Relaxed structures: Sn2Ge5Si

A uniaxial stress strained Sn2Ge5Si along [100]. Positive strain is tensile. Indices refer to the conventional cell of the ordered crystal (Pm). The atoms and the rest of the lattice relaxed, so that the only stress is the imposed one.

Sn2Ge5Si (Pm), relaxed in PBEsol (GPAW):
{"group": "Pm", "cell": {"a": 7.178, "b": 4.136, "c": 13.577, "beta": 90.07}, "sites": [["Ge", "1a", 0.3206, 0, 0.3418], ["Ge", "1a", 0.3283, 0, 0.157], ["Ge", "1a", 0.6798, 0, 0.835], ["Ge", "1a", 0.9821, 0, 0.9166], ["Ge", "1a", 0.9834, 0, 0.5812], ["Ge", "1a", 0.9931, 0, 0.0977], ["Ge", "1a", 0.9962, 0, 0.4005], ["Ge", "1b", 0.5024, 0.5, 0.1047], ["Ge", "1b", 0.8344, 0.5, 0.1584], ["Ge", "1b", 0.845, 0.5, 0.3395], ["Si", "1a", 0.672, 0, 0.6533], ["Si", "1b", 0.5219, 0.5, 0.5995], ["Sn", "1b", 0.1531, 0.5, 0.8493], ["Sn", "1b", 0.169, 0.5, 0.6454], ["Sn", "1b", 0.5042, 0.5, 0.4087], ["Sn", "1b", 0.5147, 0.5, 0.9115]]}

Sn2Ge5Si (Pm), relaxed in PBE (VASP):
{"group": "Pm", "cell": {"a": 7.308, "b": 4.201, "c": 13.807, "beta": 90.08}, "sites": [["Ge", "1a", 0.3203, 0, 0.3424], ["Ge", "1a", 0.3282, 0, 0.1573], ["Ge", "1a", 0.6801, 0, 0.8343], ["Ge", "1a", 0.9815, 0, 0.9164], ["Ge", "1a", 0.983, 0, 0.5813], ["Ge", "1a", 0.9928, 0, 0.0977], ["Ge", "1a", 0.9961, 0, 0.4006], ["Ge", "1b", 0.5027, 0.5, 0.1044], ["Ge", "1b", 0.8339, 0.5, 0.1587], ["Ge", "1b", 0.8446, 0.5, 0.3399], ["Si", "1a", 0.6721, 0, 0.6528], ["Si", "1b", 0.5227, 0.5, 0.5996], ["Sn", "1b", 0.1533, 0.5, 0.8492], ["Sn", "1b", 0.1697, 0.5, 0.6454], ["Sn", "1b", 0.5044, 0.5, 0.4091], ["Sn", "1b", 0.5144, 0.5, 0.9111]]}

Sn2Ge5Si (Pm), relaxed in SCAN (VASP):
{"group": "Pm", "cell": {"a": 7.186, "b": 4.144, "c": 13.592, "beta": 90.12}, "sites": [["Ge", "1a", 0.3192, 0, 0.3415], ["Ge", "1a", 0.3276, 0, 0.1569], ["Ge", "1a", 0.6805, 0, 0.8347], ["Ge", "1a", 0.9826, 0, 0.9165], ["Ge", "1a", 0.9837, 0, 0.5815], ["Ge", "1a", 0.9922, 0, 0.0976], ["Ge", "1a", 0.9957, 0, 0.4009], ["Ge", "1b", 0.5018, 0.5, 0.1048], ["Ge", "1b", 0.8342, 0.5, 0.1586], ["Ge", "1b", 0.8451, 0.5, 0.3395], ["Si", "1a", 0.6725, 0, 0.653], ["Si", "1b", 0.5232, 0.5, 0.5996], ["Sn", "1b", 0.1533, 0.5, 0.85], ["Sn", "1b", 0.1692, 0.5, 0.6459], ["Sn", "1b", 0.5034, 0.5, 0.4082], ["Sn", "1b", 0.5158, 0.5, 0.9111]]}

Sn2Ge5Si (Pm), relaxed in PBE+D3(BJ) (CP2K):
{"group": "Pm", "cell": {"a": 7.218, "b": 4.158, "c": 13.658, "beta": 90.08}, "sites": [["Ge", "1a", 0.3199, 0, 0.3419], ["Ge", "1a", 0.3277, 0, 0.1571], ["Ge", "1a", 0.6803, 0, 0.8344], ["Ge", "1a", 0.9818, 0, 0.9165], ["Ge", "1a", 0.9828, 0, 0.5811], ["Ge", "1a", 0.9923, 0, 0.0974], ["Ge", "1a", 0.9959, 0, 0.4006], ["Ge", "1b", 0.5025, 0.5, 0.1049], ["Ge", "1b", 0.8344, 0.5, 0.1586], ["Ge", "1b", 0.8453, 0.5, 0.3394], ["Si", "1a", 0.6722, 0, 0.6531], ["Si", "1b", 0.5227, 0.5, 0.5996], ["Sn", "1b", 0.1535, 0.5, 0.8495], ["Sn", "1b", 0.1691, 0.5, 0.6455], ["Sn", "1b", 0.5042, 0.5, 0.4089], ["Sn", "1b", 0.5151, 0.5, 0.9114]]}

Sn2Ge5Si (Pm), +1.5% uniaxial strain along [100], relaxed in PBEsol (GPAW):
{"group": "Pm", "cell": {"a": 7.286, "b": 4.115, "c": 13.555, "beta": 90.09}, "sites": [["Ge", "1a", 0.3179, 0, 0.3421], ["Ge", "1a", 0.3264, 0, 0.1568], ["Ge", "1a", 0.682, 0, 0.8351], ["Ge", "1a", 0.9814, 0, 0.9163], ["Ge", "1a", 0.9837, 0, 0.5815], ["Ge", "1a", 0.9929, 0, 0.0979], ["Ge", "1a", 0.9961, 0, 0.4004], ["Ge", "1b", 0.5026, 0.5, 0.1049], ["Ge", "1b", 0.8323, 0.5, 0.1584], ["Ge", "1b", 0.8429, 0.5, 0.3401], ["Si", "1a", 0.674, 0, 0.6529], ["Si", "1b", 0.5221, 0.5, 0.5993], ["Sn", "1b", 0.1555, 0.5, 0.8496], ["Sn", "1b", 0.1717, 0.5, 0.6452], ["Sn", "1b", 0.5044, 0.5, 0.4081], ["Sn", "1b", 0.514, 0.5, 0.9113]]}

Sn2Ge5Si (Pm), +1.5% uniaxial strain along [100], relaxed in PBE (VASP):
{"group": "Pm", "cell": {"a": 7.417, "b": 4.181, "c": 13.782, "beta": 90.1}, "sites": [["Ge", "1a", 0.3178, 0, 0.3426], ["Ge", "1a", 0.3264, 0, 0.1572], ["Ge", "1a", 0.6822, 0, 0.8344], ["Ge", "1a", 0.9811, 0, 0.9159], ["Ge", "1a", 0.9833, 0, 0.5818], ["Ge", "1a", 0.9926, 0, 0.0976], ["Ge", "1a", 0.996, 0, 0.4007], ["Ge", "1b", 0.5028, 0.5, 0.1046], ["Ge", "1b", 0.832, 0.5, 0.1585], ["Ge", "1b", 0.8425, 0.5, 0.3402], ["Si", "1a", 0.6738, 0, 0.6526], ["Si", "1b", 0.5231, 0.5, 0.5996], ["Sn", "1b", 0.1558, 0.5, 0.8496], ["Sn", "1b", 0.1724, 0.5, 0.6452], ["Sn", "1b", 0.5045, 0.5, 0.4086], ["Sn", "1b", 0.5139, 0.5, 0.9109]]}

Sn2Ge5Si (Pm), +1.5% uniaxial strain along [100], relaxed in PBE+D3(BJ) (CP2K):
{"group": "Pm", "cell": {"a": 7.326, "b": 4.137, "c": 13.643, "beta": 90.1}, "sites": [["Ge", "1a", 0.3173, 0, 0.3423], ["Ge", "1a", 0.326, 0, 0.157], ["Ge", "1a", 0.6825, 0, 0.8345], ["Ge", "1a", 0.9809, 0, 0.9163], ["Ge", "1a", 0.983, 0, 0.5814], ["Ge", "1a", 0.9922, 0, 0.0975], ["Ge", "1a", 0.9959, 0, 0.4005], ["Ge", "1b", 0.5029, 0.5, 0.1052], ["Ge", "1b", 0.8324, 0.5, 0.1587], ["Ge", "1b", 0.8432, 0.5, 0.3399], ["Si", "1a", 0.6742, 0, 0.6528], ["Si", "1b", 0.523, 0.5, 0.5993], ["Sn", "1b", 0.1559, 0.5, 0.8497], ["Sn", "1b", 0.1718, 0.5, 0.6453], ["Sn", "1b", 0.5045, 0.5, 0.4083], ["Sn", "1b", 0.5143, 0.5, 0.9114]]}

Sn2Ge5Si (Pm), +3% uniaxial strain along [100], relaxed in PBEsol (GPAW):
{"group": "Pm", "cell": {"a": 7.394, "b": 4.096, "c": 13.527, "beta": 90.11}, "sites": [["Ge", "1a", 0.3155, 0, 0.3425], ["Ge", "1a", 0.3247, 0, 0.1567], ["Ge", "1a", 0.6841, 0, 0.8353], ["Ge", "1a", 0.9813, 0, 0.9159], ["Ge", "1a", 0.984, 0, 0.5821], ["Ge", "1a", 0.9926, 0, 0.0978], ["Ge", "1a", 0.9959, 0, 0.4005], ["Ge", "1b", 0.5024, 0.5, 0.1052], ["Ge", "1b", 0.8304, 0.5, 0.1582], ["Ge", "1b", 0.8409, 0.5, 0.3405], ["Si", "1a", 0.6756, 0, 0.6527], ["Si", "1b", 0.5224, 0.5, 0.5992], ["Sn", "1b", 0.158, 0.5, 0.85], ["Sn", "1b", 0.1742, 0.5, 0.6449], ["Sn", "1b", 0.5043, 0.5, 0.4075], ["Sn", "1b", 0.5137, 0.5, 0.9111]]}

Sn2Ge5Si (Pm), +3% uniaxial strain along [100], relaxed in PBE (VASP):
{"group": "Pm", "cell": {"a": 7.527, "b": 4.169, "c": 13.739, "beta": 90.1}, "sites": [["Ge", "1a", 0.3158, 0, 0.3432], ["Ge", "1a", 0.325, 0, 0.1569], ["Ge", "1a", 0.6842, 0, 0.8347], ["Ge", "1a", 0.9813, 0, 0.9152], ["Ge", "1a", 0.9834, 0, 0.5826], ["Ge", "1a", 0.9922, 0, 0.0977], ["Ge", "1a", 0.9958, 0, 0.4007], ["Ge", "1b", 0.5024, 0.5, 0.1047], ["Ge", "1b", 0.8301, 0.5, 0.1582], ["Ge", "1b", 0.8407, 0.5, 0.3407], ["Si", "1a", 0.675, 0, 0.6521], ["Si", "1b", 0.5235, 0.5, 0.6], ["Sn", "1b", 0.158, 0.5, 0.85], ["Sn", "1b", 0.1745, 0.5, 0.6447], ["Sn", "1b", 0.5043, 0.5, 0.4083], ["Sn", "1b", 0.5138, 0.5, 0.9102]]}

Sn2Ge5Si (Pm), +3% uniaxial strain along [100], relaxed in PBE+D3(BJ) (CP2K):
{"group": "Pm", "cell": {"a": 7.434, "b": 4.121, "c": 13.619, "beta": 90.11}, "sites": [["Ge", "1a", 0.315, 0, 0.3427], ["Ge", "1a", 0.3244, 0, 0.1569], ["Ge", "1a", 0.6846, 0, 0.8348], ["Ge", "1a", 0.9809, 0, 0.9158], ["Ge", "1a", 0.9833, 0, 0.5819], ["Ge", "1a", 0.9917, 0, 0.0974], ["Ge", "1a", 0.9956, 0, 0.4006], ["Ge", "1b", 0.5028, 0.5, 0.1054], ["Ge", "1b", 0.8306, 0.5, 0.1585], ["Ge", "1b", 0.8414, 0.5, 0.3402], ["Si", "1a", 0.6757, 0, 0.6527], ["Si", "1b", 0.5233, 0.5, 0.5992], ["Sn", "1b", 0.1582, 0.5, 0.8501], ["Sn", "1b", 0.1741, 0.5, 0.645], ["Sn", "1b", 0.5044, 0.5, 0.4077], ["Sn", "1b", 0.5141, 0.5, 0.9112]]}

Sn2Ge5Si (Pm), +4.5% uniaxial strain along [100], relaxed in PBEsol (GPAW):
{"group": "Pm", "cell": {"a": 7.501, "b": 4.087, "c": 13.475, "beta": 90.09}, "sites": [["Ge", "1a", 0.3135, 0, 0.3431], ["Ge", "1a", 0.3234, 0, 0.1564], ["Ge", "1a", 0.6863, 0, 0.8357], ["Ge", "1a", 0.982, 0, 0.9151], ["Ge", "1a", 0.9841, 0, 0.5831], ["Ge", "1a", 0.9921, 0, 0.098], ["Ge", "1a", 0.9955, 0, 0.4005], ["Ge", "1b", 0.5019, 0.5, 0.1052], ["Ge", "1b", 0.8285, 0.5, 0.1577], ["Ge", "1b", 0.8391, 0.5, 0.341], ["Si", "1a", 0.6767, 0, 0.6522], ["Si", "1b", 0.5228, 0.5, 0.5999], ["Sn", "1b", 0.1602, 0.5, 0.8504], ["Sn", "1b", 0.1761, 0.5, 0.6442], ["Sn", "1b", 0.5039, 0.5, 0.4073], ["Sn", "1b", 0.514, 0.5, 0.9102]]}

Sn2Ge5Si (Pm), +4.5% uniaxial strain along [100], relaxed in PBE (VASP):
{"group": "Pm", "cell": {"a": 7.637, "b": 4.155, "c": 13.702, "beta": 90.1}, "sites": [["Ge", "1a", 0.3137, 0, 0.3435], ["Ge", "1a", 0.3234, 0, 0.1566], ["Ge", "1a", 0.6862, 0, 0.8349], ["Ge", "1a", 0.9819, 0, 0.9146], ["Ge", "1a", 0.9834, 0, 0.5836], ["Ge", "1a", 0.9915, 0, 0.0976], ["Ge", "1a", 0.9957, 0, 0.4011], ["Ge", "1b", 0.5018, 0.5, 0.1048], ["Ge", "1b", 0.8282, 0.5, 0.1577], ["Ge", "1b", 0.8391, 0.5, 0.3409], ["Si", "1a", 0.676, 0, 0.6518], ["Si", "1b", 0.5239, 0.5, 0.6006], ["Sn", "1b", 0.1602, 0.5, 0.8502], ["Sn", "1b", 0.1764, 0.5, 0.6441], ["Sn", "1b", 0.5046, 0.5, 0.4083], ["Sn", "1b", 0.514, 0.5, 0.9095]]}

Sn2Ge5Si (Pm), +4.5% uniaxial strain along [100], relaxed in SCAN (VASP):
{"group": "Pm", "cell": {"a": 7.51, "b": 4.089, "c": 13.532, "beta": 90.15}, "sites": [["Ge", "1a", 0.3132, 0, 0.3428], ["Ge", "1a", 0.3231, 0, 0.1568], ["Ge", "1a", 0.6864, 0, 0.8351], ["Ge", "1a", 0.981, 0, 0.9156], ["Ge", "1a", 0.984, 0, 0.5824], ["Ge", "1a", 0.9913, 0, 0.0977], ["Ge", "1a", 0.9956, 0, 0.4007], ["Ge", "1b", 0.5017, 0.5, 0.1053], ["Ge", "1b", 0.8285, 0.5, 0.1581], ["Ge", "1b", 0.8401, 0.5, 0.3405], ["Si", "1a", 0.6771, 0, 0.6522], ["Si", "1b", 0.5241, 0.5, 0.5994], ["Sn", "1b", 0.1598, 0.5, 0.8507], ["Sn", "1b", 0.1758, 0.5, 0.6451], ["Sn", "1b", 0.5042, 0.5, 0.4069], ["Sn", "1b", 0.5141, 0.5, 0.9106]]}

Sn2Ge5Si (Pm), +4.5% uniaxial strain along [100], relaxed in PBE+D3(BJ) (CP2K):
{"group": "Pm", "cell": {"a": 7.542, "b": 4.111, "c": 13.586, "beta": 90.1}, "sites": [["Ge", "1a", 0.3129, 0, 0.3432], ["Ge", "1a", 0.323, 0, 0.1567], ["Ge", "1a", 0.6867, 0, 0.8352], ["Ge", "1a", 0.9815, 0, 0.9151], ["Ge", "1a", 0.9835, 0, 0.5827], ["Ge", "1a", 0.9909, 0, 0.0973], ["Ge", "1a", 0.9952, 0, 0.4008], ["Ge", "1b", 0.5024, 0.5, 0.1054], ["Ge", "1b", 0.8287, 0.5, 0.1581], ["Ge", "1b", 0.8397, 0.5, 0.3406], ["Si", "1a", 0.6769, 0, 0.6524], ["Si", "1b", 0.5237, 0.5, 0.5996], ["Sn", "1b", 0.1604, 0.5, 0.8504], ["Sn", "1b", 0.1759, 0.5, 0.6445], ["Sn", "1b", 0.5043, 0.5, 0.4075], ["Sn", "1b", 0.5144, 0.5, 0.9105]]}

Sn2Ge5Si (Pm), +4.5% uniaxial strain along [100], other dimensions held, relaxed in PBEsol (GPAW):
{"group": "Pm", "cell": {"a": 7.501, "b": 4.136, "c": 13.577, "beta": 90.07}, "sites": [["Ge", "1a", 0.3153, 0, 0.3431], ["Ge", "1a", 0.3247, 0, 0.1566], ["Ge", "1a", 0.6849, 0, 0.8358], ["Ge", "1a", 0.982, 0, 0.9151], ["Ge", "1a", 0.9842, 0, 0.5828], ["Ge", "1a", 0.9923, 0, 0.0979], ["Ge", "1a", 0.9958, 0, 0.4005], ["Ge", "1b", 0.5022, 0.5, 0.1049], ["Ge", "1b", 0.8297, 0.5, 0.1578], ["Ge", "1b", 0.8404, 0.5, 0.3409], ["Si", "1a", 0.6757, 0, 0.6523], ["Si", "1b", 0.5223, 0.5, 0.5998], ["Sn", "1b", 0.1586, 0.5, 0.8503], ["Sn", "1b", 0.1743, 0.5, 0.6444], ["Sn", "1b", 0.504, 0.5, 0.4075], ["Sn", "1b", 0.5137, 0.5, 0.9101]]}

Sn2Ge5Si (Pm), +4.5% uniaxial strain along [100], other dimensions held, relaxed in PBE (VASP):
{"group": "Pm", "cell": {"a": 7.637, "b": 4.201, "c": 13.808, "beta": 90.08}, "sites": [["Ge", "1a", 0.3153, 0, 0.3434], ["Ge", "1a", 0.3246, 0, 0.1568], ["Ge", "1a", 0.6849, 0, 0.835], ["Ge", "1a", 0.9818, 0, 0.9147], ["Ge", "1a", 0.9835, 0, 0.5833], ["Ge", "1a", 0.9917, 0, 0.0975], ["Ge", "1a", 0.996, 0, 0.401], ["Ge", "1b", 0.5022, 0.5, 0.1045], ["Ge", "1b", 0.8294, 0.5, 0.1579], ["Ge", "1b", 0.8402, 0.5, 0.3409], ["Si", "1a", 0.6751, 0, 0.6519], ["Si", "1b", 0.5233, 0.5, 0.6004], ["Sn", "1b", 0.1587, 0.5, 0.8502], ["Sn", "1b", 0.1748, 0.5, 0.6445], ["Sn", "1b", 0.5045, 0.5, 0.4084], ["Sn", "1b", 0.5138, 0.5, 0.9095]]}

Sn2Ge5Si (Pm), +4.5% uniaxial strain along [100], other dimensions held, relaxed in PBE+D3(BJ) (CP2K):
{"group": "Pm", "cell": {"a": 7.542, "b": 4.158, "c": 13.657, "beta": 90.09}, "sites": [["Ge", "1a", 0.3145, 0, 0.3433], ["Ge", "1a", 0.3243, 0, 0.1569], ["Ge", "1a", 0.6854, 0, 0.8356], ["Ge", "1a", 0.9815, 0, 0.9151], ["Ge", "1a", 0.9839, 0, 0.5825], ["Ge", "1a", 0.991, 0, 0.0973], ["Ge", "1a", 0.9955, 0, 0.4006], ["Ge", "1b", 0.5029, 0.5, 0.1052], ["Ge", "1b", 0.8299, 0.5, 0.1582], ["Ge", "1b", 0.8409, 0.5, 0.3407], ["Si", "1a", 0.6762, 0, 0.6525], ["Si", "1b", 0.5228, 0.5, 0.5994], ["Sn", "1b", 0.1588, 0.5, 0.8505], ["Sn", "1b", 0.174, 0.5, 0.6447], ["Sn", "1b", 0.5042, 0.5, 0.4074], ["Sn", "1b", 0.5141, 0.5, 0.9104]]}
